Relaxed structures: Cr3Fe3GeAs2

Films of Cr3Fe3GeAs2 with (10-10) faces were cut to different thicknesses. Each has the bulk's composition, and bare surfaces. Indices refer to the conventional cell of the ordered crystal (P-62m). The in-plane lattice was held at the bulk's, and all atoms relaxed.

Cr3Fe3GeAs2 (P-62m), spin-polarized, relaxed in PBEsol:
{"group": "P-62m", "cell": {"a": 5.894, "c": 3.674}, "sites": [["As", "2d", "1/3", "2/3", 0.5], ["Cr", "3f", 0, 0.5791, 0], ["Fe", "3g", 0, 0.2461, 0.5], ["Ge", "1a", 0, 0, 0]]}

Cr3Fe3GeAs2 (P-62m), spin-polarized, relaxed in r2SCAN (doubtful):
{"group": "P-62m", "cell": {"a": 6.352, "c": 3.581}, "sites": [["As", "2d", "1/3", "2/3", 0.5], ["Cr", "3f", 0, 0.602, 0], ["Fe", "3g", 0, 0.2484, 0.5], ["Ge", "1a", 0, 0, 0]]}

The (10-10) surface of Cr3Fe3GeAs2 (P-62m), 5.1 Å film, spin-polarized, relaxed in PBEsol (doubtful):
9
Lattice="5.8942 0 0 0 3.6739 0 0 0 17.2974" pbc="T T F"
Cr 1.601 0 6.703
As 0.009 1.837 6.742
Fe 3.732 1.837 7.444
Ge 2.995 0 8.649
Cr 5.506 0 8.649
Fe 1.444 1.837 8.649
Fe 3.732 1.837 9.854
Cr 1.601 0 10.595
As 0.009 1.837 10.555

The (10-10) surface of Cr3Fe3GeAs2 (P-62m), 5.1 Å film, spin-polarized, relaxed in r2SCAN (doubtful):
9
Lattice="6.3524 0 0 0 3.5799 0 0 0 17.2974" pbc="T T F"
Cr 1.725 0 6.647
As 0.002 1.79 6.786
Fe 3.95 1.79 7.138
Ge 3.316 0 8.649
Cr 5.815 0 8.649
Fe 1.749 1.79 8.649
Fe 3.95 1.79 10.159
As 0.002 1.79 10.512
Cr 1.725 0 10.651

The (10-10) surface of Cr3Fe3GeAs2 (P-62m), 10.2 Å film, spin-polarized, relaxed in PBEsol:
18
Lattice="5.8942 0 0 0 3.6739 0 0 0 22.4019" pbc="T T F"
Cr 1.643 0 6.716
As 0.017 1.837 6.711
Fe 3.688 1.837 7.33
Cr 5.47 0 8.544
Fe 1.491 1.837 8.589
Ge 2.999 0 8.704
Fe 3.634 1.837 9.932
As 5.879 1.837 10.304
Cr 1.703 0 10.818
Cr 4.65 0 11.584
As 2.932 1.837 12.098
Fe 0.686 1.837 12.47
Ge 0.052 0 13.698
Fe 4.438 1.837 13.813
Cr 2.523 0 13.857
Fe 0.741 1.837 15.072
Cr 4.59 0 15.686
As 2.964 1.837 15.691

The (10-10) surface of Cr3Fe3GeAs2 (P-62m), 10.2 Å film, spin-polarized, relaxed in r2SCAN (doubtful):
18
Lattice="6.3524 0 0 0 3.5799 0 0 0 22.4019" pbc="T T F"
Cr 1.73 0 6.452
As 6.342 1.79 6.588
Fe 3.95 1.79 6.98
Cr 5.765 0 8.416
Ge 3.265 0 8.474
Fe 1.691 1.79 8.488
Fe 3.959 1.79 9.867
As 6.34 1.79 10.265
Cr 1.895 0 10.654
Cr 5.071 0 11.748
As 3.164 1.79 12.137
Fe 0.783 1.79 12.535
Ge 0.089 0 13.928
Fe 4.867 1.79 13.913
Cr 2.589 0 13.986
Fe 0.773 1.79 15.422
As 3.166 1.79 15.814
Cr 4.906 0 15.95

The (10-10) surface of Cr3Fe3GeAs2 (P-62m), 15.3 Å film, spin-polarized, relaxed in PBEsol:
27
Lattice="5.8942 0 0 0 3.6739 0 0 0 27.5064" pbc="T T F"
Cr 1.644 0 6.716
As 0.023 1.837 6.716
Fe 3.69 1.837 7.323
Cr 5.489 0 8.557
Fe 1.495 1.837 8.595
Ge 3.009 0 8.697
Fe 3.644 1.837 9.92
As 5.884 1.837 10.317
Cr 1.705 0 10.811
Cr 4.648 0 11.597
As 2.937 1.837 12.06
Fe 0.709 1.837 12.493
Cr 2.452 0 13.753
Ge 5.877 0 13.753
Fe 4.437 1.837 13.753
Fe 0.709 1.837 15.014
As 2.937 1.837 15.446
Cr 4.648 0 15.909
Cr 1.705 0 16.696
As 5.884 1.837 17.19
Fe 3.644 1.837 17.586
Ge 3.009 0 18.81
Cr 5.489 0 18.949
Fe 1.495 1.837 18.912
Fe 3.69 1.837 20.184
Cr 1.644 0 20.791
As 0.023 1.837 20.79

The (10-10) surface of Cr3Fe3GeAs2 (P-62m), 15.3 Å film, spin-polarized, relaxed in r2SCAN (doubtful):
27
Lattice="6.3524 0 0 0 3.5799 0 0 0 27.5064" pbc="T T F"
Cr 1.734 0 6.271
As 6.348 1.79 6.408
Fe 3.965 1.79 6.809
Ge 3.265 0 8.282
Cr 5.774 0 8.253
Fe 1.687 1.79 8.316
Fe 3.96 1.79 9.671
As 6.35 1.79 10.126
Cr 1.894 0 10.464
Cr 5.078 0 11.555
As 3.178 1.79 11.936
Fe 0.827 1.79 12.461
Cr 2.539 0 13.753
Ge 6.277 0 13.753
Fe 4.702 1.79 13.753
Fe 0.827 1.79 15.045
As 3.178 1.79 15.571
Cr 5.078 0 15.951
Cr 1.894 0 17.043
As 6.35 1.79 17.38
Fe 3.96 1.79 17.836
Ge 3.265 0 19.225
Fe 1.687 1.79 19.191
Cr 5.774 0 19.254
Fe 3.965 1.79 20.698
As 6.348 1.79 21.098
Cr 1.734 0 21.235

The (10-10) surface of Cr3Fe3GeAs2 (P-62m), 20.4 Å film, spin-polarized, relaxed in PBEsol:
36
Lattice="5.8942 0 0 0 3.6739 0 0 0 32.611" pbc="T T F"
Cr 1.648 0 6.716
As 0.027 1.837 6.715
Fe 3.694 1.837 7.323
Cr 5.491 0 8.556
Fe 1.498 1.837 8.594
Ge 3.012 0 8.697
Fe 3.647 1.837 9.922
As 5.887 1.837 10.315
Cr 1.709 0 10.81
Cr 4.651 0 11.597
As 2.94 1.837 12.063
Fe 0.713 1.837 12.49
Ge 5.882 0 13.75
Cr 2.463 0 13.763
Fe 4.436 1.837 13.76
Fe 0.716 1.837 15.006
As 2.937 1.837 15.459
Cr 4.643 0 15.902
Cr 1.696 0 16.709
As 5.884 1.837 17.152
Fe 3.663 1.837 17.605
Cr 5.41 0 18.848
Ge 2.935 0 18.861
Fe 1.489 1.837 18.851
Fe 3.66 1.837 20.121
As 5.887 1.837 20.548
Cr 1.704 0 21.014
Cr 4.656 0 21.801
As 2.94 1.837 22.296
Fe 0.7 1.837 22.689
Ge 0.065 0 23.914
Fe 4.445 1.837 24.017
Cr 2.544 0 24.055
Fe 0.747 1.837 25.288
Cr 4.595 0 25.895
As 2.974 1.837 25.896
